Relaxed structures: InSbTe3

Sheets with different numbers of (0001) layers were taken from layered InSbTe3, stacked as in the bulk. Each sheet stands free in vacuum, and its atoms and in-plane lattice relaxed.

A sheet of InSbTe3 (R3m), 3 layers, relaxed in PBE+D3(BJ) (VASP):
15
Lattice="4.2664 0 0 -2.1332 3.6948 0 0 0 39.5489" pbc="T T F"
Te 0 2.463 6.409
In 2.133 1.232 7.906
Te 0 0 9.86
Sb 0 2.463 11.813
Te 2.133 1.232 13.523
Te 0 0 16.217
In 0 2.463 17.747
Te 2.133 1.232 19.657
Sb 0 0 21.629
Te 0 2.463 23.33
Te 2.133 1.232 26.04
In 0 0 27.565
Te 0 2.463 29.488
Sb 2.133 1.232 31.454
Te 0 0 33.148
